Relaxed structures: CoAl4

In CoAl4, every Co atom was replaced by Cu, Ag or Ir. Each began in the structure of CoAl4, and the atoms and the lattice relaxed within its symmetry.

CoAl4 (R-3m), spin-polarized, relaxed in optPBE-vdW (VASP):
{"group": "R-3m", "cell": {"a": 2.837, "c": 32.199}, "sites": [["Al", "6c", 0, 0, 0.203], ["Al", "6c", 0, 0, 0.3899], ["Co", "3a", 0, 0, 0]]}

CoAl4 (R-3m), spin-polarized, relaxed in r2SCAN+rVV10 (our DFT code):
{"group": "R-3m", "cell": {"a": 2.778, "c": 32.218}, "sites": [["Al", "6c", 0, 0, 0.2026], ["Al", "6c", 0, 0, 0.3907], ["Co", "3a", 0, 0, 0]]}

CoAl4 (R-3m), spin-polarized, relaxed in HSE06 (our DFT code):
{"group": "R-3m", "cell": {"a": 2.84, "c": 31.876}, "sites": [["Al", "6c", 0, 0, 0.2016], ["Al", "6c", 0, 0, 0.3918], ["Co", "3a", 0, 0, 0]]}

CoAl4 (R-3m), spin-polarized, relaxed in HISS (our DFT code):
{"group": "R-3m", "cell": {"a": 2.788, "c": 33.346}, "sites": [["Al", "6c", 0, 0, 0.2021], ["Al", "6c", 0, 0, 0.3939], ["Co", "3a", 0, 0, 0]]}

CuAl4 (R-3m), relaxed in LDA (VASP):
{"group": "R-3m", "cell": {"a": 2.795, "c": 32.694}, "sites": [["Al", "6c", 0, 0, 0.2022], ["Al", "6c", 0, 0, 0.3935], ["Cu", "3a", 0, 0, 0]]}

CuAl4 (R-3m), relaxed in optPBE-vdW (VASP):
{"group": "R-3m", "cell": {"a": 2.85, "c": 33.335}, "sites": [["Al", "6c", 0, 0, 0.202], ["Al", "6c", 0, 0, 0.3942], ["Cu", "3a", 0, 0, 0]]}

CuAl4 (R-3m), relaxed in r2SCAN+rVV10 (our DFT code):
{"group": "R-3m", "cell": {"a": 2.794, "c": 32.958}, "sites": [["Al", "6c", 0, 0, 0.2019], ["Al", "6c", 0, 0, 0.3943], ["Cu", "3a", 0, 0, 0]]}

CuAl4 (R-3m), relaxed in HSE06 (our DFT code):
{"group": "R-3m", "cell": {"a": 2.836, "c": 32.921}, "sites": [["Al", "6c", 0, 0, 0.2013], ["Al", "6c", 0, 0, 0.3949], ["Cu", "3a", 0, 0, 0]]}

CuAl4 (R-3m), relaxed in HISS (our DFT code):
{"group": "R-3m", "cell": {"a": 2.823, "c": 32.892}, "sites": [["Al", "6c", 0, 0, 0.2012], ["Al", "6c", 0, 0, 0.395], ["Cu", "3a", 0, 0, 0]]}

AgAl4 (R-3m), relaxed in PBEsol (our DFT code):
{"group": "R-3m", "cell": {"a": 2.871, "c": 34.111}, "sites": [["Ag", "3a", 0, 0, 0], ["Al", "6c", 0, 0, 0.2005], ["Al", "6c", 0, 0, 0.3991]]}

AgAl4 (R-3m), relaxed in LDA (VASP):
{"group": "R-3m", "cell": {"a": 2.851, "c": 33.834}, "sites": [["Ag", "3a", 0, 0, 0], ["Al", "6c", 0, 0, 0.2005], ["Al", "6c", 0, 0, 0.3988]]}

AgAl4 (R-3m), relaxed in optPBE-vdW (VASP):
{"group": "R-3m", "cell": {"a": 2.913, "c": 34.563}, "sites": [["Ag", "3a", 0, 0, 0], ["Al", "6c", 0, 0, 0.2002], ["Al", "6c", 0, 0, 0.3998]]}

AgAl4 (R-3m), relaxed in r2SCAN+rVV10 (our DFT code):
{"group": "R-3m", "cell": {"a": 2.856, "c": 34.144}, "sites": [["Ag", "3a", 0, 0, 0], ["Al", "6c", 0, 0, 0.2002], ["Al", "6c", 0, 0, 0.3998]]}

IrAl4 (R-3m), relaxed in r2SCAN (our DFT code):
{"group": "R-3m", "cell": {"a": 2.852, "c": 32.525}, "sites": [["Al", "6c", 0, 0, 0.2019], ["Al", "6c", 0, 0, 0.3942], ["Ir", "3a", 0, 0, 0]]}

IrAl4 (R-3m), relaxed in PBEsol (our DFT code):
{"group": "R-3m", "cell": {"a": 2.853, "c": 32.595}, "sites": [["Al", "6c", 0, 0, 0.202], ["Al", "6c", 0, 0, 0.3939], ["Ir", "3a", 0, 0, 0]]}

IrAl4 (R-3m), relaxed in LDA (VASP):
{"group": "R-3m", "cell": {"a": 2.845, "c": 32.338}, "sites": [["Al", "6c", 0, 0, 0.202], ["Al", "6c", 0, 0, 0.394], ["Ir", "3a", 0, 0, 0]]}

IrAl4 (R-3m), relaxed in optPBE-vdW (VASP):
{"group": "R-3m", "cell": {"a": 2.92, "c": 32.326}, "sites": [["Al", "6c", 0, 0, 0.2018], ["Al", "6c", 0, 0, 0.394], ["Ir", "3a", 0, 0, 0]]}

IrAl4 (R-3m), relaxed in r2SCAN+rVV10 (our DFT code):
{"group": "R-3m", "cell": {"a": 2.844, "c": 32.521}, "sites": [["Al", "6c", 0, 0, 0.2019], ["Al", "6c", 0, 0, 0.3942], ["Ir", "3a", 0, 0, 0]]}

IrAl4 (R-3m), relaxed in HSE06 (our DFT code):
{"group": "R-3m", "cell": {"a": 2.884, "c": 31.957}, "sites": [["Al", "6c", 0, 0, 0.2015], ["Al", "6c", 0, 0, 0.3942], ["Ir", "3a", 0, 0, 0]]}

IrAl4 (R-3m), relaxed in HISS (our DFT code):
{"group": "R-3m", "cell": {"a": 2.859, "c": 32.083}, "sites": [["Al", "6c", 0, 0, 0.2015], ["Al", "6c", 0, 0, 0.3943], ["Ir", "3a", 0, 0, 0]]}

AgAl4 (R-3m), held on the lattice of CoAl4, relaxed in r2SCAN (our DFT code):
{"group": "R-3m", "cell": {"a": 2.784, "c": 32.247}, "sites": [["Ag", "3a", 0, 0, 0], ["Al", "6c", 0, 0, 0.1999], ["Al", "6c", 0, 0, 0.4003]]}

AgAl4 (R-3m), held on the lattice of CoAl4, relaxed in PBEsol (our DFT code):
{"group": "R-3m", "cell": {"a": 2.794, "c": 32.09}, "sites": [["Ag", "3a", 0, 0, 0], ["Al", "6c", 0, 0, 0.2], ["Al", "6c", 0, 0, 0.3999]]}

AgAl4 (R-3m), held on the lattice of CoAl4, relaxed in LDA (VASP):
{"group": "R-3m", "cell": {"a": 2.78, "c": 31.751}, "sites": [["Ag", "3a", 0, 0, 0], ["Al", "6c", 0, 0, 0.2], ["Al", "6c", 0, 0, 0.3998]]}

AgAl4 (R-3m), held on the lattice of CoAl4, relaxed in optPBE-vdW (VASP):
{"group": "R-3m", "cell": {"a": 2.837, "c": 32.203}, "sites": [["Ag", "3a", 0, 0, 0], ["Al", "6c", 0, 0, 0.1997], ["Al", "6c", 0, 0, 0.4005]]}

AgAl4 (R-3m), held on the lattice of CoAl4, relaxed in r2SCAN+rVV10 (our DFT code):
{"group": "R-3m", "cell": {"a": 2.778, "c": 32.217}, "sites": [["Ag", "3a", 0, 0, 0], ["Al", "6c", 0, 0, 0.1999], ["Al", "6c", 0, 0, 0.4002]]}

AgAl4 (R-3m), held on the lattice of CoAl4, relaxed in HSE06 (our DFT code):
{"group": "R-3m", "cell": {"a": 2.84, "c": 31.886}, "sites": [["Ag", "3a", 0, 0, 0], ["Al", "6c", 0, 0, 0.2], ["Al", "6c", 0, 0, 0.4]]}

AgAl4 (R-3m), held on the lattice of CoAl4, relaxed in HISS (our DFT code):
{"group": "R-3m", "cell": {"a": 2.787, "c": 33.351}, "sites": [["Ag", "3a", 0, 0, 0], ["Al", "6c", 0, 0, 0.1996], ["Al", "6c", 0, 0, 0.4003]]}
